Relaxed structures: HfNH

The amount of As in HfNH was varied, by putting it in place of one N atom in cells of 60, 39 and 24 atoms. In each cell the atoms and the lattice relaxed.

HfNH (F-43m), relaxed in LDA (ABINIT):
{"group": "F-43m", "cell": {"a": 4.876}, "sites": [["H", "4d", 0.25, 0.25, 0.75], ["Hf", "4a", 0, 0, 0], ["N", "4c", 0.25, 0.25, 0.25]]}

As substituting for N in HfNH (F-43m), 5% As, relaxed in HSE06 (VASP):
{"group": "I-4", "cell": {"a": 11.139, "c": 9.984}, "sites": [["As", "2c", 0, 0.5, 0.25], ["H", "4e", 0, 0, 0.2514], ["H", "4f", 0, 0.5, 0.5095], ["H", "8g", 0.0983, 0.2046, 0.4957], ["H", "8g", 0.1015, 0.7004, 0.7548], ["H", "8g", 0.1045, 0.192, 0.9905], ["H", "8g", 0.1117, 0.7056, 0.265], ["Hf", "8g", 0.0457, 0.8511, 0.8719], ["Hf", "8g", 0.0517, 0.3527, 0.6242], ["Hf", "8g", 0.0519, 0.8499, 0.3765], ["Hf", "8g", 0.0639, 0.3323, 0.1033], ["Hf", "8g", 0.2447, 0.2544, 0.3659], ["N", "2a", 0, 0, 0], ["N", "2b", 0, 0, 0.5], ["N", "2d", 0, 0.5, 0.75], ["N", "8g", 0.0963, 0.1958, 0.2465], ["N", "8g", 0.0984, 0.7032, 0.9999], ["N", "8g", 0.0988, 0.2004, 0.7475], ["N", "8g", 0.1033, 0.7055, 0.5107]]}

As substituting for N in HfNH (F-43m), 5% As, relaxed in PBEsol (VASP):
{"group": "I-4", "cell": {"a": 11.109, "c": 9.958}, "sites": [["As", "2c", 0, 0.5, 0.25], ["H", "4e", 0, 0, 0.2518], ["H", "4f", 0, 0.5, 0.5079], ["H", "8g", 0.0983, 0.2042, 0.4961], ["H", "8g", 0.101, 0.7005, 0.754], ["H", "8g", 0.105, 0.191, 0.9903], ["H", "8g", 0.1096, 0.7044, 0.2636], ["Hf", "8g", 0.0456, 0.8511, 0.8718], ["Hf", "8g", 0.0513, 0.3524, 0.6244], ["Hf", "8g", 0.0516, 0.8498, 0.3766], ["Hf", "8g", 0.0633, 0.332, 0.1034], ["Hf", "8g", 0.2446, 0.2545, 0.3664], ["N", "2a", 0, 0, 0], ["N", "2b", 0, 0, 0.5], ["N", "2d", 0, 0.5, 0.75], ["N", "8g", 0.0964, 0.1957, 0.2469], ["N", "8g", 0.0987, 0.7031, 0.9992], ["N", "8g", 0.0994, 0.2004, 0.7475], ["N", "8g", 0.1032, 0.7056, 0.5105]]}

As substituting for N in HfNH (F-43m), 5% As, relaxed in r2SCAN (VASP):
{"group": "I-4", "cell": {"a": 11.157, "c": 10.001}, "sites": [["As", "2c", 0, 0.5, 0.25], ["H", "4e", 0, 0, 0.2513], ["H", "4f", 0, 0.5, 0.51], ["H", "8g", 0.0983, 0.2046, 0.4956], ["H", "8g", 0.1018, 0.7005, 0.7554], ["H", "8g", 0.1043, 0.1925, 0.9907], ["H", "8g", 0.1126, 0.706, 0.2658], ["Hf", "8g", 0.0458, 0.8511, 0.8719], ["Hf", "8g", 0.0519, 0.8499, 0.3765], ["Hf", "8g", 0.052, 0.3528, 0.6241], ["Hf", "8g", 0.0641, 0.3325, 0.1033], ["Hf", "8g", 0.2447, 0.2543, 0.3658], ["N", "2a", 0, 0, 0], ["N", "2b", 0, 0, 0.5], ["N", "2d", 0, 0.5, 0.75], ["N", "8g", 0.096, 0.1958, 0.2465], ["N", "8g", 0.0984, 0.7032, 0.0003], ["N", "8g", 0.0985, 0.2004, 0.7475], ["N", "8g", 0.1031, 0.7056, 0.5111]]}

As substituting for N in HfNH (F-43m), 7.69% As, relaxed in HSE06 (VASP):
{"group": "R3", "cell": {"a": 12.7, "c": 8.792}, "sites": [["As", "3a", 0, 0, 0.7001], ["H", "3a", 0, 0, 0.1921], ["H", "9b", 0.019, 0.5856, 0.88], ["H", "9b", 0.0538, 0.1835, 0.5248], ["H", "9b", 0.1045, 0.3675, 0.8836], ["H", "9b", 0.1832, 0.1312, 0.8872], ["Hf", "3a", 0, 0, 0.4199], ["Hf", "9b", 0.0261, 0.5868, 0.1316], ["Hf", "9b", 0.059, 0.2013, 0.8163], ["Hf", "9b", 0.1092, 0.3673, 0.1367], ["Hf", "9b", 0.1807, 0.1302, 0.1226], ["N", "9b", 0.0247, 0.5891, 0.3795], ["N", "9b", 0.0526, 0.1844, 0.0518], ["N", "9b", 0.1009, 0.3609, 0.3803], ["N", "9b", 0.1814, 0.1315, 0.3683]]}

As substituting for N in HfNH (F-43m), 7.69% As, relaxed in PBEsol (VASP):
{"group": "R3", "cell": {"a": 12.647, "c": 8.789}, "sites": [["As", "3a", 0, 0, 0.6979], ["H", "3a", 0, 0, 0.1907], ["H", "9b", 0.02, 0.5866, 0.8799], ["H", "9b", 0.0534, 0.1814, 0.5241], ["H", "9b", 0.1045, 0.3682, 0.8841], ["H", "9b", 0.1812, 0.13, 0.8863], ["Hf", "3a", 0, 0, 0.4184], ["Hf", "9b", 0.0261, 0.5873, 0.1315], ["Hf", "9b", 0.0588, 0.2008, 0.8178], ["Hf", "9b", 0.1089, 0.3672, 0.1378], ["Hf", "9b", 0.1808, 0.1303, 0.1234], ["N", "9b", 0.0251, 0.5893, 0.3783], ["N", "9b", 0.0525, 0.1845, 0.0527], ["N", "9b", 0.1012, 0.3609, 0.3805], ["N", "9b", 0.1823, 0.1322, 0.368]]}

As substituting for N in HfNH (F-43m), 7.69% As, relaxed in r2SCAN (VASP):
{"group": "R3", "cell": {"a": 12.71, "c": 8.821}, "sites": [["As", "3a", 0, 0, 0.6991], ["H", "3a", 0, 0, 0.193], ["H", "9b", 0.019, 0.5857, 0.8798], ["H", "9b", 0.0538, 0.1836, 0.5225], ["H", "9b", 0.1042, 0.3669, 0.8834], ["H", "9b", 0.183, 0.1312, 0.888], ["Hf", "3a", 0, 0, 0.4196], ["Hf", "9b", 0.0262, 0.587, 0.1317], ["Hf", "9b", 0.0589, 0.2008, 0.8173], ["Hf", "9b", 0.109, 0.3673, 0.1371], ["Hf", "9b", 0.1809, 0.1303, 0.1231], ["N", "9b", 0.0251, 0.5892, 0.3792], ["N", "9b", 0.0525, 0.1843, 0.0523], ["N", "9b", 0.1013, 0.3614, 0.3801], ["N", "9b", 0.1817, 0.1318, 0.3682]]}

As substituting for N in HfNH (F-43m), 12.5% As, relaxed in HSE06 (VASP):
{"group": "F-43m", "cell": {"a": 10.149}, "sites": [["As", "4d", 0.25, 0.25, 0.75], ["H", "4a", 0, 0, 0], ["H", "4b", 0, 0, 0.5], ["H", "24g", 0.0128, 0.25, 0.25], ["Hf", "16e", 0.1124, 0.1124, 0.6124], ["Hf", "16e", 0.128, 0.128, 0.128], ["N", "4c", 0.25, 0.25, 0.25], ["N", "24f", 0, 0, 0.2535]]}

As substituting for N in HfNH (F-43m), 12.5% As, relaxed in PBEsol (VASP):
{"group": "F-43m", "cell": {"a": 10.115}, "sites": [["As", "4d", 0.25, 0.25, 0.75], ["H", "4a", 0, 0, 0], ["H", "4b", 0, 0, 0.5], ["H", "24g", 0.0108, 0.25, 0.25], ["Hf", "16e", 0.1123, 0.1123, 0.6123], ["Hf", "16e", 0.1275, 0.1275, 0.1275], ["N", "4c", 0.25, 0.25, 0.25], ["N", "24f", 0, 0, 0.2523]]}

As substituting for N in HfNH (F-43m), 12.5% As, relaxed in r2SCAN (VASP):
{"group": "F-43m", "cell": {"a": 10.165}, "sites": [["As", "4d", 0.25, 0.25, 0.75], ["H", "4a", 0, 0, 0], ["H", "4b", 0, 0, 0.5], ["H", "24g", 0.0133, 0.25, 0.25], ["Hf", "16e", 0.1124, 0.1124, 0.6124], ["Hf", "16e", 0.1279, 0.1279, 0.1279], ["N", "4c", 0.25, 0.25, 0.25], ["N", "24f", 0, 0, 0.2533]]}

As substituting for N in HfNH (F-43m), 12.5% As, relaxed in LDA (ABINIT):
{"group": "F-43m", "cell": {"a": 10.015}, "sites": [["As", "4d", 0.25, 0.25, 0.75], ["H", "4a", 0, 0, 0], ["H", "4b", 0, 0, 0.5], ["H", "24g", 0.0101, 0.25, 0.25], ["Hf", "16e", 0.1125, 0.1125, 0.6125], ["Hf", "16e", 0.1273, 0.1273, 0.1273], ["N", "4c", 0.25, 0.25, 0.25], ["N", "24f", 0, 0, 0.2521]]}
